Relaxed structures: RuRhCo

One point defect at a time was put into RuRhCo: Ru-on-Co antisite; Rh-on-Ru antisite. The perfect cell has 27 atoms. Its lattice was held, and the atoms relaxed.

A neutral Ru-on-Co antisite in RuRhCo (P3m1), 27-atom cell, spin-polarized, relaxed in PBEsol:
{"group": "R3m", "cell": {"a": 7.871, "c": 18.918}, "sites": [["Co", "3a", 0, 0, 0.3347], ["Co", "3a", 0, 0, 0.6679], ["Co", "18c", 0.0003, 0.3351, 0.0015], ["Rh", "9b", 0.1099, 0.5549, 0.5569], ["Rh", "9b", 0.1108, 0.5554, 0.8906], ["Rh", "9b", 0.111, 0.222, 0.5574], ["Ru", "3a", 0, 0, 0.0015], ["Ru", "9b", 0.2213, 0.4426, 0.7749], ["Ru", "9b", 0.2219, 0.1109, 0.4412], ["Ru", "9b", 0.222, 0.111, 0.7745]]}

A neutral Ru-on-Co antisite in RuRhCo (P3m1), 27-atom cell, spin-polarized, relaxed in r2SCAN (doubtful):
{"group": "R3m", "cell": {"a": 7.935, "c": 19.128}, "sites": [["Co", "3a", 0, 0, 0.0014], ["Co", "3a", 0, 0, 0.6675], ["Co", "18c", 0, 0.3367, 0.3347], ["Rh", "9b", 0.1105, 0.5553, 0.8902], ["Rh", "9b", 0.1109, 0.2218, 0.8903], ["Rh", "9b", 0.1111, 0.2222, 0.5566], ["Ru", "3a", 0, 0, 0.3351], ["Ru", "9b", 0.2215, 0.4431, 0.108], ["Ru", "9b", 0.2218, 0.1109, 0.7751], ["Ru", "9b", 0.222, 0.111, 0.109]]}

A neutral Rh-on-Ru antisite in RuRhCo (P3m1), 27-atom cell, spin-polarized, relaxed in PBEsol:
{"group": "R3m", "cell": {"a": 7.871, "c": 18.918}, "sites": [["Co", "9b", 0.107, 0.5535, 0.5565], ["Co", "9b", 0.1109, 0.2219, 0.2235], ["Co", "9b", 0.1111, 0.2222, 0.557], ["Rh", "3a", 0, 0, 0.9958], ["Rh", "9b", 0.222, 0.444, 0.7798], ["Rh", "9b", 0.2221, 0.4442, 0.1131], ["Rh", "9b", 0.2221, 0.4442, 0.4465], ["Ru", "3a", 0, 0, 0.3304], ["Ru", "3a", 0, 0, 0.6633], ["Ru", "18c", 0.0018, 0.3334, 0.3302]]}

A neutral Rh-on-Ru antisite in RuRhCo (P3m1), 27-atom cell, spin-polarized, relaxed in r2SCAN (doubtful):
{"group": "R3m", "cell": {"a": 7.935, "c": 19.128}, "sites": [["Co", "9b", 0.1065, 0.5532, 0.5564], ["Co", "9b", 0.1106, 0.2212, 0.2233], ["Co", "9b", 0.1108, 0.2216, 0.5568], ["Rh", "3a", 0, 0, 0.9954], ["Rh", "9b", 0.2219, 0.4439, 0.1128], ["Rh", "9b", 0.2221, 0.4442, 0.4461], ["Rh", "9b", 0.2222, 0.4443, 0.7793], ["Ru", "3a", 0, 0, 0.331], ["Ru", "3a", 0, 0, 0.6644], ["Ru", "18c", 0.0019, 0.3334, 0.3309]]}
